Computed properties of Sr4Mg2Bi3P (Cm)

This crystal was built from Sr2MgBi2 (Cmc21) by replacing 25% of the Bi by P in an ordered pattern.

How was it computed?
VASP relaxed the cell in r2SCAN, with PBE PAW potentials (Mg, P, Sr_sv, Bi_d), a 450 eV cutoff, Gaussian smearing of 0.02 eV. A copy was also relaxed with PBEsol (VASP) and the machine-learned potential PET-OMat-S.

Computing times, on virtual CPUs of a shared Intel Xeon server
Method | k-points | One run
r2SCAN (VASP) | 5×3×5 | not given
PBEsol (VASP) | 5×3×5 | not given
GLLB-SC (GPAW) | 5×3×5 | 3.6 min on 4 CPUs
HSE06 (VASP) | 3×2×3 | not given
DD-r2SCANH (VASP) | 3×2×3 | not given
PET-OMat-S | n/a | under 1 s on 1 CPU
One run is the wall time to compute the 10-atom cell from scratch, at fixed geometry with those k-points, plus any analysis of its bands, orbitals and charges, which differs between methods. One run of DD-r2SCANH (VASP) leaves out the run for its permittivity.

Spin-orbit coupling is left out of the properties listed below, though the crystal holds Bi. The formation energy's elemental references include orthorhombic P.

Where are the atoms?
The crystal is monoclinic (Cm). Its primitive cell in extended XYZ format, in Å:
10
Lattice="4.6892 0 0 0 -0.0557 8.2142 2.3446 -8.7707 0.0643" pbc="T T T"
Mg 2.345 -1.657 5.352
Mg 4.689 -7.049 1.348
Sr 2.345 -8.05 4.093
Sr 4.689 -0.606 8.212
Sr 2.345 -5.2 7.209
Sr 4.689 -3.785 2.781
P 2.345 -5.909 1.938
Bi 4.689 -3.125 6.081
Bi 2.345 -1.173 2.386
Bi 4.689 -7.61 6.551

What does the calculation predict?
Property | r2SCAN | PBEsol | PET-OMat-S
Band gap (eV) | 0.90 | 0.47 | n/a
Formation energy (eV/atom) | −1.016 | −0.852 | −0.812
Volume per atom (Å³) | 33.78 | 32.76 | 34.33
Bulk modulus (GPa) | 35 | 35 | 31

In r2SCAN the gap is direct; the valence edge is mainly Bi p. GLLB-SC in the program GPAW disagrees on the band gap, giving 1.42 eV. The hybrid DD-r2SCANH in the program VASP disagrees on the band gap, giving 1.17 eV.

What is known of its stability?
At 0 K, PBEsol finds no imaginary vibration at the zone centre. Its r2SCAN energy of mixing from Sr2MgBi2 and Sr2MgP2 in the Cmc21 structure is +21 meV/atom.